Computed properties of TaNb3Mn2In2 (I4/mmm)

TaNb3Mn2In2 was built from Nb2MnIn (P4/mmm) by replacing 25% of the Nb by Ta in an ordered pattern.

The geometry is from r2SCAN (VASP, 500 eV cutoff) under symmetry constraints. Values from PBEsol (GPAW) and the machine-learned potential MACE-MPA-0 follow a separate relaxation.

Computing times, on virtual CPUs of a shared AMD EPYC server
Method | k-points | One run
r2SCAN (VASP) | 6×6×6 | not given
PBEsol (GPAW) | 6×6×6 | 6.7 min on 8 CPUs
MACE-MPA-0 | n/a | under 1 s on 1 CPU
One run is the wall time to compute the 16-atom cell from scratch, at fixed geometry with those k-points, plus any analysis of its bands, orbitals and charges, which differs between methods.

The properties listed below are for a state with no moment on Mn. The formation energy's elemental references include antiferromagnetic fcc Mn. The density of states is a broadened average over interpolated bands, and can be 20% or more from the value at the Fermi level itself. The k-mesh alone can make changes of about 3% in the density of states, so its trend here is hardly resolved.

The crystal is tetragonal (I4/mmm). Its primitive cell in POSCAR format:
TaNb3Mn2In2
1.0
0 -5.9076 0
5.9076 0 0
-2.9538 -2.9538 7.7868
Mn Ta Nb In
4 2 6 4
Direct
0.25 0.75 0
0.25 0.25 0
0.75 0.75 0
0.75 0.25 0
0.9007 0.0993 0.1986
0.5993 0.4007 0.8014
0.8988 0.6012 0.2024
0.3988 0.1012 0.2024
0.4001 0.5999 0.1999
0.6012 0.8988 0.7976
0.1012 0.3988 0.7976
0.0999 0.9001 0.8001
0.9996 0.0004 0.5
0.9996 0.4996 0.5
0.5004 0.0004 0.5
0.5004 0.4996 0.5

Property | Method and value
Formation energy (eV/atom) | r2SCAN gives 0.061, PBEsol gives −0.035, MACE-MPA-0 gives 0.001
Volume per atom (Å³) | r2SCAN gives 16.98, PBEsol gives 16.57, MACE-MPA-0 gives 17.32
Bulk modulus (GPa) | MACE-MPA-0 gives 127
Density of states within 0.4 eV of E_F (states/eV per atom) | r2SCAN gives 0.65, PBEsol gives 0.74

It has no band gap in r2SCAN, and the states at the Fermi level are mainly Nb d and Mn d.

At 0 K, MACE-MPA-0 finds no imaginary vibration in a supercell of 64 atoms. In r2SCAN it is unstable against its elements.